TaNiSi2 (I4/mmm)

This crystal was modelled from TaNiAl2 (I4/mmm; itself made from TaAl3 by substitution) by replacing Al by Si.

PBEsol: plane-wave DFT (GPAW), gave the structure
PET-OMat-S: machine-learned potential, relaxed for itself
SCAN: meta-GGA DFT (VASP), relaxed for itself

Computing times, on virtual CPUs of a shared server
Method | k-points | One run
PBEsol (GPAW) | 11×11×11 | 2.5 min on 2 CPUs
SCAN (VASP) | 11×11×11 | not given
PET-OMat-S | n/a | under 1 s on 1 CPU
One run is the wall time to compute the 4-atom cell from scratch, at fixed geometry with those k-points, plus any analysis of its bands, orbitals and charges, which differs between methods.

A machine-learned potential finds that this structure, once disturbed, distorts and gains at least 135 meV per atom. The density of states is a broadened average over interpolated bands, and can be 20% or more from the value at the Fermi level itself. The properties listed below are for a state with no moment on Ni. The Fermi velocity is from interpolated bands, which at times puts it 10 to 20% too low.

Tetragonal, I4/mmm (No. 139), with a = 3.637 Å, c = 8.049 Å
Si 4d (0, 1/2, 1/4)
Ni 2b (0, 0, 1/2)
Ta 2a (0, 0, 0)

At 0 K, PET-OMat-S finds it unstable, with imaginary vibration at the zone centre (down to 141i cm⁻¹).

Property | PBEsol | PET-OMat-S | SCAN
Formation energy (eV/atom) | −0.255 | −0.178 | n/a
Volume per atom (Å³) | 13.31 | 13.63 | 13.16
Bulk modulus (GPa) | n/a | 164 | n/a
Density of states at E_F (states/eV per atom) | 0.75 | n/a | 0.69
Mean Fermi velocity (10⁵ m/s) | 3.0 | n/a | 3.2

It has no band gap in PBEsol, and the states at the Fermi level are mainly Ni d and Ta d.